Relaxed structures: Tl2CdGeTe4

The amount of Pb in Tl2CdGeTe4 was varied, by putting it in place of one Tl atom in cells of 32 and 16 atoms. In each cell the atoms and the lattice relaxed.

Tl2CdGeTe4 (I-42m), relaxed in vdW-DF-C09 (SIESTA):
{"group": "I-42m", "cell": {"a": 8.364, "c": 7.093}, "sites": [["Cd", "2b", 0, 0, 0.5], ["Ge", "2a", 0, 0, 0], ["Te", "8i", 0.18, 0.18, 0.2286], ["Tl", "4c", 0, 0.5, 0]]}

Pb substituting for Tl in Tl2CdGeTe4 (I-42m), 12.5% Pb, relaxed in PBEsol (Quantum ESPRESSO):
32
Lattice="6.9913 -5.8277 -5.8275 6.9915 -5.858 5.858 -6.9911 -5.8577 5.8577" pbc="T T T"
Te 5.38 -5.834 -3.707
Cd 10.487 -11.673 0.036
Te 1.569 -9.573 -0.036
Te 8.603 -9.558 0.017
Te 5.104 -7.996 0.027
Ge 3.496 -5.876 0.04
Cd 6.991 -5.888 -0.037
Te 1.611 -2.128 -0.002
Ge 0 -0.026 0.018
Cd 0 -5.796 0.055
Te 5.423 -11.744 2.136
Te 1.889 -5.863 2.162
Tl 0.001 -8.774 2.938
Tl 3.496 -8.772 2.937
Tl 6.991 -8.77 2.935
Tl 10.487 -8.772 2.937
Tl -3.413 -2.931 2.922
Tl 0 -2.928 2.923
Tl 3.413 -2.929 2.92
Te 1.888 -11.681 3.712
Te -1.611 -5.853 3.723
Te 5.423 -5.798 3.737
Te 8.861 -11.735 3.76
Te 5.123 -13.807 5.831
Ge 3.496 -11.669 5.833
Te 5.103 -9.547 5.846
Cd -3.495 -5.872 5.837
Ge 0 -5.833 5.825
Te -1.87 -9.595 5.899
Te 1.568 -7.971 5.91
Te 1.87 -11.667 7.972
Pb 0 -8.784 8.783

Pb substituting for Tl in Tl2CdGeTe4 (I-42m), 12.5% Pb, relaxed in vdW-DF-C09 (SIESTA):
32
Lattice="7.1325 -5.8338 -5.8347 7.1318 -5.8721 5.8721 -7.1332 -5.8729 5.8729" pbc="T T T"
Te 5.472 -5.834 -3.68
Cd 10.698 -11.687 0.05
Te 1.622 -9.559 -0.037
Te 8.792 -9.544 0.031
Te 5.229 -8.033 0.04
Cd 7.132 -5.893 -0.029
Te 1.661 -2.161 -0.007
Ge 0 -0.023 0.017
Ge 3.566 -5.895 0.052
Cd 0 -5.815 0.05
Te 5.509 -11.774 2.178
Te 1.903 -5.882 2.19
Tl 0.005 -8.787 2.948
Tl 3.566 -8.79 2.947
Tl 10.698 -8.789 2.948
Tl -3.473 -2.937 2.929
Tl 0 -2.936 2.929
Tl 3.472 -2.936 2.929
Tl 7.126 -8.789 2.95
Te 1.903 -11.698 3.704
Te -1.662 -5.872 3.705
Te 5.509 -5.806 3.719
Te 9.028 -11.762 3.754
Te 5.235 -13.856 5.847
Ge 3.565 -11.686 5.843
Cd -3.567 -5.89 5.848
Ge -0.001 -5.849 5.843
Te -1.896 -9.598 5.921
Te 5.228 -9.547 5.856
Te 1.622 -8.018 5.931
Te 1.894 -11.689 8.012
Pb -0.001 -8.812 8.799

Pb substituting for Tl in Tl2CdGeTe4 (I-42m), 25% Pb, relaxed in PBEsol (Quantum ESPRESSO):
16
Lattice="-7.0291 -0.0058 0.0061 -0.0002 5.8204 5.8184 0.0099 5.7891 -5.7871" pbc="T T T"
Cd -3.516 5.805 -5.757
Ge -0.001 5.793 -5.773
Te -1.578 5.742 -3.644
Tl -3.523 2.906 -2.868
Tl -3.517 8.701 -2.861
Tl -0.003 8.706 -2.863
Te -5.172 5.773 -2.119
Te -5.464 2.129 -0.032
Te -1.867 3.655 -0.002
Ge -3.521 5.818 0.045
Cd -0.006 5.79 0.009
Te -1.836 7.964 0.071
Te -5.436 9.49 0.09
Te -5.207 5.844 2.19
Pb -0.009 8.67 2.893
Te -1.606 5.864 3.714
